Relaxed structures: MgY2HfO6

In MgY2HfO6, one O atom in 24 (site 1 of 2) was replaced by P, S or Se. All runs used one cell of 40 atoms, in which the atoms and the lattice relaxed.

MgY2HfO6 (R3), relaxed in HSE06:
{"group": "R3", "cell": {"a": 5.538, "c": 14.364}, "sites": [["Hf", "3a", 0, 0, 0.7825], ["Mg", "3a", 0, 0, 0.2806], ["O", "9b", 0.0171, 0.3916, 0.0494], ["O", "9b", 0.0277, 0.6336, 0.5479], ["Y", "3a", 0, 0, 0.5002], ["Y", "3a", 0, 0, 0.999]]}

MgY2HfO6 (R3), relaxed in r2SCAN+D3(BJ):
{"group": "R3", "cell": {"a": 5.533, "c": 14.207}, "sites": [["Hf", "3a", 0, 0, 0.7821], ["Mg", "3a", 0, 0, 0.2812], ["O", "9b", 0.0176, 0.3949, 0.0482], ["O", "9b", 0.0254, 0.6296, 0.5476], ["Y", "3a", 0, 0, 0.0012], ["Y", "3a", 0, 0, 0.5025]]}

P substituting for O (site 1 of 2) in MgY2HfO6 (R3), 1 in 24, spin-polarized, relaxed in HSE06 (doubtful: the result may have an error that comes from the set-up or the analysis):
40
Lattice="0.0822 -6.5145 -4.9445 -5.4713 3.1523 -4.708 5.7236 3.2026 -4.967" pbc="T T T"
O 1.074 -1.95 -11.574
O -1.544 0.157 -11.404
O 1.379 1.488 -11.359
Mg 0.517 -0.125 -10.691
Y 5.732 -3.268 -9.949
Y -2.538 1.431 -9.657
Y 3.06 1.559 -9.716
P -1.114 -1.408 -9.484
O 2.38 -3.418 -9.052
O 4.735 -1.423 -9.078
O 1.89 -0.245 -9.058
O -0.414 1.518 -8.987
O 2.052 3.422 -9.04
O -0.912 4.579 -8.938
O -3.908 -0.21 -8.809
O -3.503 -3.394 -8.744
Hf 2.948 -1.701 -8.114
Hf 0.262 3.171 -8.077
Hf -2.887 -1.698 -7.827
Y 0.143 -0.039 -7.362
Y 5.662 0.042 -7.408
Y -2.537 4.698 -7.141
O 0.82 -5.037 -6.676
O 1.322 -1.828 -6.667
O 3.599 -0.22 -6.662
O -1.376 2.836 -6.675
O 4.173 2.97 -6.708
O 1.197 1.784 -6.65
O -1.791 -3 -6.525
O -1.95 -0.249 -6.515
O -4.479 1.843 -6.426
Mg 0.121 -3.249 -5.68
Mg 3.013 1.508 -5.694
Mg -2.617 1.469 -5.636
Y 0.279 2.943 -5.007
O 1.891 0.222 -4.154
O -0.584 -1.682 -4.093
O -1.045 1.379 -4.116
Hf 0.139 -0.019 -3.156
Y -2.664 1.575 -2.421

P substituting for O (site 1 of 2) in MgY2HfO6 (R3), 1 in 24, spin-polarized, relaxed in PBEsol (doubtful: the result may have an error that comes from the set-up or the analysis):
40
Lattice="0.0697 -6.4599 -4.8666 -5.4733 3.1462 -4.6744 5.7272 3.2125 -4.9226" pbc="T T T"
O 1.056 -1.884 -11.433
O -1.538 0.197 -11.286
O 1.381 1.541 -11.246
Mg 0.5 -0.045 -10.556
Y 5.727 -3.214 -9.817
Y 3.066 1.595 -9.602
Y -2.539 1.442 -9.54
P -1.148 -1.34 -9.404
O 2.384 -3.376 -8.963
O 4.731 -1.367 -8.986
O 1.883 -0.209 -8.967
O 2.05 3.45 -8.958
O -0.387 1.521 -8.94
O -0.914 4.582 -8.862
O -3.479 -3.374 -8.682
O -3.927 -0.177 -8.715
Hf 2.941 -1.65 -8.026
Hf 0.262 3.179 -8.006
Hf -2.892 -1.665 -7.753
Y 0.123 -0.02 -7.266
Y 5.657 0.087 -7.307
Y -2.544 4.689 -7.076
O 4.177 2.966 -6.657
O 0.806 -4.978 -6.585
O 1.32 -1.799 -6.597
O 3.591 -0.195 -6.584
O 1.186 1.803 -6.583
O -1.379 2.833 -6.627
O -1.807 -2.96 -6.443
O -1.956 -0.224 -6.44
O -4.485 1.86 -6.369
Mg 0.105 -3.206 -5.596
Mg 2.996 1.532 -5.621
Mg -2.636 1.507 -5.546
Y 0.269 2.968 -4.939
O -0.572 -1.668 -4.073
O 1.896 0.237 -4.121
O -1.053 1.391 -4.075
Hf 0.139 -0.002 -3.137
Y -2.671 1.562 -2.37

P substituting for O (site 1 of 2) in MgY2HfO6 (R3), 1 in 24, spin-polarized, relaxed in r2SCAN (doubtful: the result may have an error that comes from the set-up or the analysis):
40
Lattice="0.0766 -6.492 -4.8979 -5.4893 3.1612 -4.6961 5.7398 3.2175 -4.9475" pbc="T T T"
O 1.049 -1.898 -11.507
O -1.535 0.204 -11.361
O 1.376 1.521 -11.304
Mg 0.485 -0.059 -10.606
Y 5.745 -3.238 -9.869
Y -2.551 1.457 -9.595
Y 3.07 1.588 -9.645
P -1.132 -1.387 -9.423
O 2.407 -3.391 -9.019
O 4.741 -1.373 -9.043
O 1.887 -0.228 -9.017
O -0.392 1.52 -8.98
O 2.045 3.457 -9.01
O -0.918 4.582 -8.92
O -3.928 -0.187 -8.76
O -3.495 -3.38 -8.715
Hf 2.957 -1.667 -8.072
Hf 0.258 3.183 -8.05
Hf -2.904 -1.674 -7.781
Y 0.133 -0.029 -7.293
Y 5.676 0.078 -7.342
Y -2.546 4.712 -7.108
O -1.388 2.831 -6.667
O 4.183 2.969 -6.691
O 0.81 -4.998 -6.625
O 1.329 -1.82 -6.626
O 3.597 -0.19 -6.628
O 1.206 1.808 -6.629
O -1.797 -2.97 -6.482
O -1.971 -0.223 -6.472
O -4.485 1.875 -6.405
Mg 3.012 1.533 -5.658
Mg 0.111 -3.227 -5.624
Mg -2.638 1.501 -5.584
Y 0.283 2.959 -4.972
O 1.885 0.249 -4.151
O -0.567 -1.67 -4.091
O -1.057 1.386 -4.101
Hf 0.137 -0.003 -3.147
Y -2.683 1.575 -2.383

P substituting for O (site 1 of 2) in MgY2HfO6 (R3), 1 in 24, spin-polarized, relaxed in r2SCAN+D3(BJ) (doubtful: the result may have an error that comes from the set-up or the analysis):
40
Lattice="0.0735 -6.4621 -4.8549 -5.4799 3.1553 -4.6698 5.7309 3.2158 -4.918" pbc="T T T"
O 1.037 -1.865 -11.423
O -1.525 0.22 -11.291
O 1.371 1.534 -11.23
Mg 0.475 -0.028 -10.524
Y 5.734 -3.213 -9.788
Y 3.066 1.597 -9.568
Y -2.547 1.462 -9.521
P -1.132 -1.366 -9.358
O 2.412 -3.37 -8.969
O 4.732 -1.346 -8.99
O 1.879 -0.215 -8.96
O 2.039 3.465 -8.957
O -0.384 1.517 -8.937
O -0.917 4.573 -8.873
O -3.477 -3.368 -8.667
O -3.925 -0.175 -8.701
Hf 2.951 -1.647 -8.018
Hf 0.258 3.18 -8.002
Hf -2.899 -1.659 -7.727
Y 5.666 0.095 -7.281
Y 0.128 -0.023 -7.23
Y -2.542 4.703 -7.062
O 4.177 2.957 -6.658
O 0.803 -4.964 -6.573
O 1.325 -1.814 -6.584
O 3.585 -0.175 -6.583
O 1.208 1.815 -6.591
O -1.389 2.822 -6.631
O -1.795 -2.949 -6.431
O -1.973 -0.209 -6.424
O -4.472 1.882 -6.367
Mg 0.105 -3.207 -5.575
Mg 3.002 1.539 -5.617
Mg -2.64 1.513 -5.532
Y 0.282 2.959 -4.93
O -0.557 -1.662 -4.076
O 1.881 0.26 -4.134
O -1.059 1.39 -4.074
Hf 0.136 0.004 -3.131
Y -2.681 1.57 -2.351

S substituting for O (site 1 of 2) in MgY2HfO6 (R3), 1 in 24, relaxed in HSE06:
40
Lattice="0.0608 -6.478 -4.8866 -5.4934 3.1976 -4.7602 5.6611 3.224 -4.9375" pbc="T T T"
Y -2.513 -1.67 -12.051
O 0.934 -1.846 -11.517
O -1.637 0.315 -11.49
O 1.277 1.541 -11.368
Mg 0.295 0.013 -10.626
Y 5.665 -3.215 -9.853
Y -2.612 1.513 -9.709
Y 2.969 1.606 -9.682
S -1.024 -1.427 -9.291
O 4.669 -1.335 -9.071
O 2.331 -3.364 -9.032
O 1.783 -0.171 -9.014
O -0.508 1.55 -8.979
O 1.954 3.478 -9.025
O -0.977 4.636 -8.956
O -3.474 -3.344 -8.802
O -3.892 -0.182 -8.85
Hf 2.885 -1.636 -8.102
Hf 0.166 3.222 -8.065
Hf -2.898 -1.663 -7.82
Y 5.605 0.071 -7.377
Y 0.114 0.006 -7.303
O 1.147 1.841 -6.655
O 4.108 3.029 -6.668
O 0.805 -4.986 -6.619
O 1.269 -1.786 -6.63
O 3.541 -0.151 -6.644
O -1.445 2.934 -6.637
O -1.859 -2.966 -6.479
O -1.997 -0.199 -6.519
O -4.523 1.893 -6.468
Mg 2.965 1.555 -5.663
Mg 0.068 -3.223 -5.64
Mg -2.681 1.539 -5.618
Y 0.241 2.936 -4.982
O -0.589 -1.668 -4.095
O 1.862 0.265 -4.15
O -1.068 1.373 -4.115
Hf 0.119 -0.003 -3.142
Y -2.71 1.584 -2.419

S substituting for O (site 1 of 2) in MgY2HfO6 (R3), 1 in 24, relaxed in PBEsol:
40
Lattice="0.0579 -6.4449 -4.829 -5.4875 3.1946 -4.725 5.6565 3.2254 -4.8998" pbc="T T T"
Y -2.508 -1.639 -11.919
O 0.929 -1.814 -11.4
O -1.631 0.344 -11.389
O 1.276 1.573 -11.264
Mg 0.291 0.052 -10.518
Y 5.656 -3.183 -9.746
Y -2.61 1.521 -9.614
Y 2.97 1.624 -9.58
S -1.042 -1.402 -9.222
O 2.343 -3.341 -8.96
O 4.664 -1.3 -9
O 1.952 3.493 -8.956
O 1.771 -0.151 -8.942
O -0.498 1.549 -8.922
O -0.977 4.638 -8.886
O -3.893 -0.164 -8.775
O -3.457 -3.335 -8.737
Hf 2.88 -1.608 -8.036
Hf 0.167 3.225 -8.003
Hf -2.9 -1.644 -7.751
Y 5.597 0.095 -7.297
Y 0.104 0.016 -7.228
O 1.268 -1.771 -6.577
O 3.532 -0.136 -6.588
O 1.145 1.849 -6.604
O -1.442 2.931 -6.588
O 4.107 3.021 -6.623
O 0.803 -4.95 -6.549
O -1.994 -0.187 -6.456
O -1.865 -2.942 -6.412
O -4.519 1.905 -6.415
Mg 0.063 -3.196 -5.581
Mg 2.955 1.565 -5.607
Mg -2.685 1.561 -5.548
Y 0.244 2.937 -4.925
O -0.574 -1.66 -4.076
O 1.867 0.279 -4.124
O -1.075 1.378 -4.08
Hf 0.124 0.007 -3.124
Y -2.71 1.576 -2.377

S substituting for O (site 1 of 2) in MgY2HfO6 (R3), 1 in 24, relaxed in r2SCAN:
40
Lattice="0.0583 -6.4725 -4.8528 -5.5041 3.2038 -4.742 5.676 3.2356 -4.9194" pbc="T T T"
Y -2.515 -1.653 -11.971
O 0.924 -1.818 -11.459
O -1.626 0.341 -11.441
O 1.281 1.553 -11.317
Mg 0.289 0.045 -10.556
Y 5.675 -3.2 -9.784
Y -2.619 1.528 -9.647
Y 2.981 1.623 -9.616
S -1.036 -1.415 -9.247
O 2.357 -3.35 -9.003
O 4.674 -1.306 -9.04
O 1.781 -0.164 -8.979
O -0.492 1.557 -8.961
O 1.952 3.503 -8.997
O -0.98 4.638 -8.93
O -3.466 -3.344 -8.772
O -3.904 -0.179 -8.811
Hf 2.894 -1.618 -8.066
Hf 0.169 3.232 -8.036
Hf -2.906 -1.656 -7.779
Y 5.62 0.09 -7.321
Y 0.11 0.013 -7.247
O 4.12 3.022 -6.651
O 0.796 -4.966 -6.582
O 1.274 -1.789 -6.6
O 3.539 -0.131 -6.618
O 1.161 1.859 -6.634
O -1.449 2.929 -6.618
O -2.011 -0.184 -6.485
O -1.859 -2.954 -6.441
O -4.521 1.913 -6.444
Mg 0.065 -3.213 -5.6
Mg -2.691 1.558 -5.572
Mg 2.968 1.57 -5.633
Y 0.247 2.942 -4.944
O -0.571 -1.665 -4.092
O 1.859 0.287 -4.147
O -1.078 1.372 -4.102
Hf 0.121 0.004 -3.132
Y -2.719 1.583 -2.384

S substituting for O (site 1 of 2) in MgY2HfO6 (R3), 1 in 24, relaxed in r2SCAN+D3(BJ):
40
Lattice="0.057 -6.4494 -4.8145 -5.4919 3.198 -4.7135 5.665 3.2323 -4.8901" pbc="T T T"
Y -2.509 -1.637 -11.88
O 0.917 -1.796 -11.379
O -1.614 0.354 -11.37
O 1.277 1.56 -11.242
Mg 0.287 0.061 -10.481
Y 5.662 -3.183 -9.707
Y -2.614 1.531 -9.575
Y 2.977 1.629 -9.54
S -1.038 -1.401 -9.191
O 2.36 -3.335 -8.951
O 4.664 -1.287 -8.989
O 1.772 -0.156 -8.926
O -0.485 1.554 -8.913
O 1.948 3.507 -8.945
O -0.979 4.63 -8.88
O -3.897 -0.172 -8.755
O -3.45 -3.336 -8.722
Hf 2.887 -1.603 -8.016
Hf 0.169 3.229 -7.987
Hf -2.9 -1.646 -7.727
Y 5.609 0.1 -7.264
Y 0.107 0.017 -7.188
O 1.271 -1.786 -6.56
O 3.527 -0.12 -6.578
O 1.163 1.863 -6.595
O -1.447 2.919 -6.578
O 4.111 3.009 -6.616
O 0.791 -4.94 -6.535
O -1.853 -2.938 -6.394
O -2.01 -0.175 -6.439
O -4.506 1.916 -6.403
Mg 0.064 -3.198 -5.558
Mg 2.959 1.573 -5.594
Mg -2.688 1.565 -5.525
Y 0.248 2.938 -4.902
O -0.561 -1.66 -4.075
O 1.856 0.296 -4.129
O -1.08 1.37 -4.077
Hf 0.122 0.007 -3.115
Y -2.714 1.578 -2.355

Se substituting for O (site 1 of 2) in MgY2HfO6 (R3), 1 in 24, relaxed in HSE06:
40
Lattice="0.0887 -6.5202 -4.9452 -5.48 3.1976 -4.7582 5.6818 3.2113 -4.9836" pbc="T T T"
Y -2.447 -1.723 -12.152
O 1.008 -1.932 -11.614
O -1.583 0.284 -11.574
O 1.307 1.549 -11.392
Mg 0.372 -0.034 -10.733
Y 5.702 -3.251 -9.967
Y -2.575 1.482 -9.773
Y 3.004 1.581 -9.722
Se -1.022 -1.536 -9.405
O 2.395 -3.408 -9.116
O 4.711 -1.373 -9.148
O 1.82 -0.202 -9.081
O 1.992 3.466 -9.09
O -0.482 1.528 -9.023
O -0.941 4.623 -9.008
O -3.872 -0.181 -8.858
O -3.522 -3.352 -8.76
Hf 2.926 -1.679 -8.181
Hf 0.203 3.205 -8.124
Hf -2.914 -1.677 -7.804
Y 0.155 -0.023 -7.372
Y 5.628 0.063 -7.446
O 0.845 -5.026 -6.689
O 1.304 -1.819 -6.685
O 3.572 -0.182 -6.71
O 1.207 1.8 -6.734
O -1.406 2.893 -6.7
O 4.136 3.01 -6.733
O -1.862 -2.996 -6.487
O -1.951 -0.231 -6.541
O -4.49 1.895 -6.479
Mg 0.088 -3.246 -5.685
Mg -2.635 1.495 -5.682
Mg 3.019 1.524 -5.733
Y 0.316 2.843 -5.045
O 1.86 0.271 -4.197
O -0.577 -1.672 -4.106
O -1.061 1.364 -4.139
Hf 0.134 -0.008 -3.155
Y -2.699 1.598 -2.439

Se substituting for O (site 1 of 2) in MgY2HfO6 (R3), 1 in 24, relaxed in PBEsol:
40
Lattice="0.0831 -6.4784 -4.8794 -5.4776 3.1955 -4.7254 5.678 3.2155 -4.9435" pbc="T T T"
Y -2.45 -1.683 -12.019
O 0.994 -1.89 -11.488
O -1.59 0.319 -11.461
O 1.3 1.592 -11.281
Mg 0.354 0.026 -10.604
Y 5.693 -3.209 -9.851
Y -2.579 1.5 -9.673
Y 3.005 1.606 -9.612
Se -1.037 -1.51 -9.322
O 4.707 -1.331 -9.065
O 2.41 -3.377 -9.043
O 1.807 -0.176 -9.001
O -0.472 1.528 -8.971
O 1.987 3.488 -9.021
O -0.942 4.628 -8.94
O -3.876 -0.157 -8.779
O -3.502 -3.338 -8.698
Hf 2.919 -1.642 -8.106
Hf 0.201 3.211 -8.062
Hf -2.921 -1.651 -7.729
Y 5.62 0.096 -7.359
Y 0.14 -0.009 -7.29
O 1.207 1.814 -6.688
O -1.409 2.89 -6.656
O 4.135 3.005 -6.689
O 0.84 -4.977 -6.612
O 1.302 -1.796 -6.626
O 3.563 -0.16 -6.649
O -1.953 -0.214 -6.473
O -1.875 -2.965 -6.411
O -4.491 1.915 -6.427
Mg 3.008 1.541 -5.673
Mg 0.08 -3.212 -5.618
Mg -2.647 1.525 -5.601
Y 0.321 2.842 -4.991
O 1.86 0.293 -4.175
O -0.559 -1.661 -4.09
O -1.069 1.373 -4.101
Hf 0.135 0.006 -3.138
Y -2.704 1.589 -2.394

Se substituting for O (site 1 of 2) in MgY2HfO6 (R3), 1 in 24, relaxed in r2SCAN:
40
Lattice="0.0846 -6.5093 -4.9069 -5.4922 3.2044 -4.7421 5.6979 3.2254 -4.9656" pbc="T T T"
Y -2.453 -1.7 -12.074
O 0.992 -1.9 -11.554
O -1.579 0.313 -11.519
O 1.308 1.569 -11.339
Mg 0.353 0.016 -10.646
Y 5.712 -3.23 -9.896
Y -2.587 1.506 -9.708
Y 3.016 1.601 -9.653
Se -1.029 -1.526 -9.351
O 2.424 -3.388 -9.089
O 4.719 -1.339 -9.11
O 1.988 3.496 -9.066
O 1.818 -0.192 -9.042
O -0.463 1.534 -9.013
O -0.944 4.627 -8.987
O -3.884 -0.173 -8.816
O -3.514 -3.349 -8.731
Hf 2.936 -1.656 -8.141
Hf 0.205 3.217 -8.098
Hf -2.925 -1.665 -7.761
Y 5.645 0.09 -7.387
Y 0.151 -0.015 -7.313
O 3.572 -0.157 -6.683
O 1.224 1.821 -6.72
O -1.413 2.886 -6.689
O 4.148 3.006 -6.72
O 0.835 -4.998 -6.649
O 1.31 -1.816 -6.65
O -1.966 -0.214 -6.505
O -4.488 1.922 -6.458
O -1.867 -2.98 -6.442
Mg 3.022 1.544 -5.704
Mg 0.084 -3.232 -5.64
Mg -2.648 1.517 -5.632
Y 0.325 2.849 -5.013
O 1.853 0.301 -4.198
O -0.556 -1.667 -4.104
O -1.072 1.368 -4.125
Hf 0.132 0.003 -3.147
Y -2.713 1.597 -2.403

Se substituting for O (site 1 of 2) in MgY2HfO6 (R3), 1 in 24, relaxed in r2SCAN+D3(BJ):
40
Lattice="0.082 -6.4821 -4.8644 -5.4811 3.1991 -4.7144 5.6877 3.2238 -4.9356" pbc="T T T"
Y -2.449 -1.679 -11.981
O 0.982 -1.871 -11.469
O -1.572 0.329 -11.442
O 1.304 1.581 -11.262
Mg 0.346 0.043 -10.561
Y 5.699 -3.207 -9.814
Y -2.584 1.513 -9.633
Y 3.012 1.612 -9.574
Se -1.028 -1.51 -9.287
O 4.71 -1.316 -9.053
O 2.43 -3.368 -9.036
O 1.81 -0.18 -8.986
O -0.457 1.532 -8.966
O 1.983 3.504 -9.014
O -0.943 4.62 -8.938
O -3.878 -0.164 -8.759
O -3.495 -3.339 -8.683
Hf 2.929 -1.636 -8.086
Hf 0.205 3.215 -8.049
Hf -2.92 -1.653 -7.706
Y 5.634 0.104 -7.327
Y 0.146 -0.007 -7.249
O 1.227 1.829 -6.683
O -1.413 2.877 -6.651
O 4.141 2.995 -6.685
O 0.828 -4.965 -6.598
O 1.307 -1.808 -6.606
O 3.56 -0.142 -6.64
O -1.967 -0.201 -6.456
O -1.863 -2.961 -6.392
O -4.474 1.928 -6.418
Mg 3.012 1.551 -5.663
Mg 0.082 -3.213 -5.595
Mg -2.649 1.529 -5.579
Y 0.327 2.844 -4.971
O 1.847 0.313 -4.182
O -0.545 -1.66 -4.089
O -1.075 1.369 -4.099
Hf 0.132 0.008 -3.129
Y -2.71 1.592 -2.372
